Relaxed structures: CuRuBr6

Sheets with different numbers of (010) layers were taken from layered CuRuBr6, stacked as in the bulk. Indices refer to the conventional cell of the ordered crystal (C2/m). Each sheet stands free in vacuum, and its atoms and in-plane lattice relaxed.

CuRuBr6 (C2/m), spin-polarized, relaxed in r2SCAN+D3(BJ):
{"group": "C2/m", "cell": {"a": 6.58, "b": 10.913, "c": 6.599, "beta": 113.62}, "sites": [["Br", "4i", 0.2185, 0.5, 0.2796], ["Br", "8j", 0.2395, 0.1543, 0.2416], ["Cu", "2a", 0, 0, 0], ["Ru", "2d", 0, 0.5, 0.5]]}

CuRuBr6 (C2/m), spin-polarized, relaxed in rVV10 (doubtful):
{"group": "C2/m", "cell": {"a": 6.676, "b": 10.571, "c": 6.684, "beta": 113.49}, "sites": [["Br", "4i", 0.2179, 0.5, 0.2773], ["Br", "8j", 0.2392, 0.1621, 0.2433], ["Cu", "2a", 0, 0, 0], ["Ru", "2d", 0, 0.5, 0.5]]}

A sheet of CuRuBr6 (C2/m), 1 layer, spin-polarized, relaxed in r2SCAN+D3(BJ):
8
Lattice="6.6088 -0.0142 0 -2.6507 6.054 0 0 0 16.4277" pbc="T T F"
Br 0.95 1.449 6.529
Br 3.008 4.591 6.529
Cu 0 0 8.214
Br 3.999 1.696 8.214
Ru 1.979 3.02 8.214
Br -0.041 4.344 8.214
Br 0.95 1.449 9.899
Br 3.008 4.591 9.899

A sheet of CuRuBr6 (C2/m), 1 layer, spin-polarized, relaxed in rVV10:
8
Lattice="6.6544 0.011 0 -2.6458 6.1061 0 0 0 16.4277" pbc="T T F"
Br 0.965 1.472 6.496
Br 3.044 4.645 6.496
Cu 0 0 8.214
Br 4.056 1.714 8.214
Ru 2.004 3.059 8.214
Br -0.047 4.403 8.214
Br 0.965 1.472 9.932
Br 3.044 4.645 9.932

A sheet of CuRuBr6 (C2/m), 2 layers, spin-polarized, relaxed in r2SCAN+D3(BJ):
16
Lattice="6.5937 -0.0135 0 -2.644 6.0534 0 0 0 21.7133" pbc="T T F"
Br 0.943 1.451 6.436
Br 3.007 4.589 6.436
Cu 0 0 8.124
Br 3.993 1.69 8.114
Ru 1.975 3.02 8.121
Br -0.044 4.35 8.114
Br 0.943 1.458 9.805
Br 3.007 4.582 9.805
Br 4.24 1.452 11.908
Br -0.29 4.588 11.908
Cu 3.297 -0.007 13.59
Br 0.696 1.697 13.599
Ru -1.322 3.027 13.592
Br 3.253 4.343 13.599
Br 4.239 1.444 15.278
Br -0.29 4.595 15.278

A sheet of CuRuBr6 (C2/m), 2 layers, spin-polarized, relaxed in rVV10:
16
Lattice="6.6624 0.0033 0 -2.656 6.1234 0 0 0 21.7133" pbc="T T F"
Br 0.953 1.482 6.482
Br 3.053 4.645 6.482
Cu 0 0 8.194
Br 4.05 1.706 8.199
Ru 2.003 3.063 8.205
Br -0.044 4.421 8.199
Br 0.949 1.487 9.915
Br 3.058 4.639 9.915
Br 4.28 1.489 11.798
Br -0.273 4.638 11.798
Cu 3.331 0.002 13.519
Br 0.719 1.704 13.514
Ru -1.328 3.062 13.509
Br 3.288 4.422 13.514
Br 4.284 1.484 15.231
Br -0.278 4.643 15.231
